Relaxed structures: SnGe2Se2Te

The amount of Bi in SnGe2Se2Te was varied, by putting it in place of one Ge atom (site 3 of 4) in cells of 48 and 12 atoms. In each cell the atoms and the lattice relaxed.

Bi substituting for Ge (site 3 of 4) in SnGe2Se2Te (P3m1), 6.25% Bi, relaxed in r2SCAN:
{"group": "P3m1", "cell": {"a": 8.232, "c": 22.103}, "sites": [["Bi", "1a", 0, 0, 0.4953], ["Ge", "1a", 0, 0, 0.9887], ["Ge", "1b", "1/3", "2/3", 0.3141], ["Ge", "1b", "1/3", "2/3", 0.8376], ["Ge", "3d", 0, 0.5, 0.9887], ["Ge", "3d", 0.0003, 0.5002, 0.489], ["Ge", "3d", 0.3321, 0.166, 0.8383], ["Ge", "3d", 0.3345, 0.1672, 0.3164], ["Se", "1a", 0, 0, 0.261], ["Se", "1b", "1/3", "2/3", 0.0849], ["Se", "1b", "1/3", "2/3", 0.5887], ["Se", "1c", "2/3", "1/3", 0.9325], ["Se", "3d", 0.1666, 0.3331, 0.932], ["Se", "3d", 0.333, 0.1665, 0.0847], ["Se", "3d", 0.3344, 0.1672, 0.5901], ["Se", "3d", 0.5012, 0.0024, 0.2602], ["Sn", "1c", "2/3", "1/3", 0.152], ["Sn", "1c", "2/3", "1/3", 0.6583], ["Sn", "3d", 0.1664, 0.3328, 0.152], ["Sn", "3d", 0.1686, 0.3372, 0.6574], ["Te", "1a", 0, 0, 0.7705], ["Te", "1c", "2/3", "1/3", 0.4215], ["Te", "3d", 0.1734, 0.3467, 0.4189], ["Te", "3d", 0.5004, 0.0008, 0.7705]]}

Bi substituting for Ge (site 3 of 4) in SnGe2Se2Te (P3m1), 6.25% Bi, relaxed in PBEsol:
{"group": "P3m1", "cell": {"a": 8.193, "c": 20.786}, "sites": [["Bi", "1a", 0, 0, 0.4962], ["Ge", "1a", 0, 0, 0.9935], ["Ge", "1b", "1/3", "2/3", 0.3146], ["Ge", "1b", "1/3", "2/3", 0.8453], ["Ge", "3d", 0.3313, 0.1657, 0.8431], ["Ge", "3d", 0.3342, 0.1671, 0.3195], ["Ge", "3d", 0.5005, 0.001, 0.9929], ["Ge", "3d", 0.5006, 0.0013, 0.4938], ["Se", "1a", 0, 0, 0.2572], ["Se", "1b", "1/3", "2/3", 0.0809], ["Se", "1b", "1/3", "2/3", 0.582], ["Se", "1c", "2/3", "1/3", 0.9295], ["Se", "3d", 0.1667, 0.3334, 0.9295], ["Se", "3d", 0.3326, 0.1663, 0.0803], ["Se", "3d", 0.3415, 0.1707, 0.585], ["Se", "3d", 0.5017, 0.0034, 0.2554], ["Sn", "1c", "2/3", "1/3", 0.1559], ["Sn", "1c", "2/3", "1/3", 0.665], ["Sn", "3d", 0.1664, 0.3327, 0.1558], ["Sn", "3d", 0.1688, 0.3375, 0.6593], ["Te", "1a", 0, 0, 0.7676], ["Te", "1c", "2/3", "1/3", 0.4183], ["Te", "3d", 0.0018, 0.5009, 0.7687], ["Te", "3d", 0.1743, 0.3487, 0.4146]]}

Bi substituting for Ge (site 3 of 4) in SnGe2Se2Te (P3m1), 25% Bi, relaxed in r2SCAN:
12
Lattice="4.0649 0 0 -2.0324 -3.5203 0 0 0 -22.9305" pbc="T T T"
Ge 0 0 -22.737
Se 0 -2.347 -21.45
Ge 2.032 -1.173 -19.36
Te 0 0 -17.835
Sn 0 -2.347 -15.273
Se 2.032 -1.173 -13.688
Bi 0 0 -11.248
Te 0 -2.347 -9.241
Ge 2.032 -1.173 -7.097
Se 0 0 -5.765
Sn 0 -2.347 -3.445
Se 2.032 -1.173 -1.909

Bi substituting for Ge (site 3 of 4) in SnGe2Se2Te (P3m1), 25% Bi, relaxed in PBEsol:
12
Lattice="4.0432 0 0 -2.0216 -3.5015 0 0 0 -21.5275" pbc="T T T"
Ge 0 0 -21.459
Se 0 -2.334 -20.028
Ge 2.022 -1.167 -18.335
Te 0 0 -16.681
Sn 0 -2.334 -14.494
Se 2.022 -1.167 -12.741
Bi 0 0 -10.693
Te 0 -2.334 -8.582
Ge 2.022 -1.167 -6.715
Se 0 0 -5.253
Sn 0 -2.334 -3.32
Se 2.022 -1.167 -1.628
